Computed properties of BaNa2SiS3Se (P1)

BaNa2SiS3Se was built from BaAg2SiS3Se (P1) by replacing Ag by Na.

Method
r2SCAN: meta-GGA DFT (VASP), gave the structure
HSE06: hybrid DFT (VASP), at the r2SCAN geometry
PBEsol: plane-wave DFT (GPAW), relaxed for itself

Computing times, on virtual CPUs of a shared AMD EPYC server
Method | k-points | One run
r2SCAN (VASP) | 5×5×5 | not given
PBEsol (GPAW) | 5×5×5 | 3.3 min on 4 CPUs
SCAN (GPAW) | 5×5×5 | 4.6 min on 8 CPUs
HSE06 (VASP) | 3×3×3 | not given
One run is the wall time to compute the 8-atom cell from scratch, at fixed geometry with those k-points, plus any analysis of its bands, orbitals and charges, which differs between methods.

An atom moved by 0.9 Å as the cell relaxed, so its bonds may not be those that it was built with. To within 0.02 Å, the relaxed crystal has the higher symmetry Cm. In a test of crystals so near a higher symmetry, about one in twenty had stopped over 1 meV per atom short of its minimum. The formation energy's elemental references include the S8 molecule. Optical values are for the mean permittivity over polarisations, from direct transitions, broadened by 0.1 eV or more, and lack excitons, local fields and phonons. They have a k-mesh of their own (8×8×8), which can leave them a few per cent off. For HSE06 they come from the transitions of r2SCAN, all moved by the difference between the direct gaps, which can jump by a few tenths of an eV where that gap changes its k-point or its bands. The onset of absorption is not the band gap. In tests on known crystals, it was typically 23% too low in PBEsol and 8% too low in r2SCAN, but 9% too high with the hybrid HSE06.

Structure
data_BaNa2SiS3Se
_symmetry_space_group_name_H-M 'P1'
_symmetry_Int_Tables_number 1
_cell_length_a 6.227
_cell_length_b 6.231
_cell_length_c 6.502
_cell_angle_alpha 112.06
_cell_angle_beta 112.01
_cell_angle_gamma 101.35
loop_
_atom_site_label
_atom_site_fract_x
_atom_site_fract_y
_atom_site_fract_z
Si1 0.7263 0.2136 0.5152
S1 0.0593 0.1846 0.5106
S2 0.6971 0.5464 0.5106
S3 0.7408 0.2282 0.853
Se1 0.391 0.8784 0.1381
Na1 0.8921 0.8988 0.0057
Na2 0.4116 0.3808 0.0054
Ba1 0.2136 0.701 0.5024

Properties
Method | Band gap (eV) | Formation energy (eV/atom) | Volume per atom (Å³) | Onset of strong absorption (10 per μm), in eV
r2SCAN | 3.18 | −1.507 | 24.92 | 4.21
HSE06 | 3.76 | n/a | n/a | 4.75
PBEsol | 2.62 | −1.300 | 24.23 | 3.61

In r2SCAN the gap is direct; the valence edge is mainly S p and Se p; the conduction edge is mainly Si s and Ba d.

Stability
At 0 K, the machine-learned potential MACE-MPA-0 finds no imaginary vibration in a supercell of 64 atoms.